Relaxed structures: AlN

In AlN, one Al atom in 16 was replaced by B, Fe or Zn. All runs used one cell of 32 atoms, in which the atoms and the lattice relaxed.

B substituting for Al in AlN (Fm-3m), 1 in 16, relaxed in r2SCAN (VASP):
{"group": "R3m", "cell": {"a": 11.39, "c": 7.049}, "sites": [["Al", "9b", 0.0009, 0.5004, 0.9973], ["Al", "9b", 0.0802, 0.1604, 0.6758], ["Al", "9b", 0.1756, 0.0878, 0.342], ["Al", "18c", 0.0882, 0.417, 0.6554], ["B", "3a", 0, 0, 0.1211], ["N", "3a", 0, 0, 0.501], ["N", "9b", 0.0018, 0.5009, 0.4959], ["N", "9b", 0.075, 0.1501, 0.1591], ["N", "9b", 0.1773, 0.0886, 0.8199], ["N", "18c", 0.0827, 0.4131, 0.1577]]}

B substituting for Al in AlN (Fm-3m), 1 in 16, relaxed in PBEsol (Quantum ESPRESSO):
{"group": "R3m", "cell": {"a": 11.429, "c": 7.071}, "sites": [["Al", "9b", 0.0008, 0.5004, 0.9973], ["Al", "9b", 0.0803, 0.1607, 0.6757], ["Al", "9b", 0.1751, 0.0875, 0.3418], ["Al", "18c", 0.0883, 0.4172, 0.656], ["B", "3a", 0, 0, 0.1184], ["N", "3a", 0, 0, 0.5002], ["N", "9b", 0.0016, 0.5008, 0.4963], ["N", "9b", 0.0749, 0.1497, 0.158], ["N", "9b", 0.177, 0.0885, 0.8201], ["N", "18c", 0.0827, 0.4132, 0.158]]}

Fe substituting for Al in AlN (Fm-3m), 1 in 16, spin-polarized, relaxed in r2SCAN (VASP):
{"group": "Im-3m", "cell": {"a": 8.101}, "sites": [["Al", "6b", 0, 0, 0.5], ["Al", "24h", 0, 0.2506, 0.2506], ["Fe", "2a", 0, 0, 0], ["N", "8c", 0.25, 0.25, 0.25], ["N", "12d", 0, 0.25, 0.5], ["N", "12e", 0, 0, 0.2564]]}

Fe substituting for Al in AlN (Fm-3m), 1 in 16, spin-polarized, relaxed in PBEsol (Quantum ESPRESSO) (doubtful):
{"group": "Im-3m", "cell": {"a": 8.087}, "sites": [["Al", "6b", 0, 0, 0.5], ["Al", "24h", 0, 0.249, 0.249], ["Fe", "2a", 0, 0, 0], ["N", "8c", 0.25, 0.25, 0.25], ["N", "12d", 0, 0.25, 0.5], ["N", "12e", 0, 0, 0.2498]]}

Zn substituting for Al in AlN (Fm-3m), 1 in 16, spin-polarized, relaxed in r2SCAN (VASP):
{"group": "Im-3m", "cell": {"a": 8.105}, "sites": [["Al", "6b", 0, 0, 0.5], ["Al", "24h", 0, 0.2493, 0.2493], ["N", "8c", 0.25, 0.25, 0.25], ["N", "12d", 0, 0.25, 0.5], ["N", "12e", 0, 0, 0.2592], ["Zn", "2a", 0, 0, 0]]}

Zn substituting for Al in AlN (Fm-3m), 1 in 16, spin-polarized, relaxed in PBEsol (Quantum ESPRESSO):
{"group": "Im-3m", "cell": {"a": 8.131}, "sites": [["Al", "6b", 0, 0, 0.5], ["Al", "24h", 0, 0.2492, 0.2492], ["N", "8c", 0.25, 0.25, 0.25], ["N", "12d", 0, 0.25, 0.5], ["N", "12e", 0, 0, 0.2588], ["Zn", "2a", 0, 0, 0]]}
